Relaxed structures: Fe3CoPtNi3

The amount of Cu in Fe3CoPtNi3 was varied, by putting it in place of one Ni atom (site 1 of 3) in cells of 32 and 16 atoms. In each cell the atoms and the lattice relaxed.

Cu substituting for Ni (site 1 of 3) in Fe3CoPtNi3 (Fmmm), 8.33% Cu, spin-polarized, relaxed in PBEsol:
{"group": "C2/m", "cell": {"a": 14.374, "b": 7.171, "c": 7.101, "beta": 90.0}, "sites": [["Co", "4i", 0.123, 0, 0.2501], ["Co", "4i", 0.1233, 0.5, 0.752], ["Cu", "2d", 0, 0.5, 0.5], ["Fe", "4i", 0.2496, 0.5, 0.5119], ["Fe", "4i", 0.2496, 0.5, 0.9881], ["Fe", "8j", 0.1245, 0.2493, 0.0007], ["Fe", "8j", 0.1257, 0.2471, 0.4989], ["Ni", "2a", 0, 0, 0], ["Ni", "2b", 0, 0.5, 0], ["Ni", "2c", 0, 0, 0.5], ["Ni", "8j", 0.0002, 0.2495, 0.7507], ["Ni", "8j", 0.2499, 0.254, 0.7503], ["Pt", "4i", 0.1254, 0, 0.7503], ["Pt", "4i", 0.1257, 0.5, 0.2497]]}

Cu substituting for Ni (site 1 of 3) in Fe3CoPtNi3 (Fmmm), 16.7% Cu, spin-polarized, relaxed in PBEsol:
{"group": "C2/m", "cell": {"a": 7.092, "b": 7.2, "c": 8.018, "beta": 116.23}, "sites": [["Co", "4i", 0.1245, 0, 0.2529], ["Cu", "2d", 0, 0.5, 0.5], ["Fe", "4i", 0.2386, 0, 0.0001], ["Fe", "8j", 0.1253, 0.2477, 0.7515], ["Ni", "2c", 0, 0, 0.5], ["Ni", "4f", 0.25, 0.25, 0.5], ["Ni", "4g", 0, 0.246, 0], ["Pt", "4i", 0.1242, 0.5, 0.2486]]}
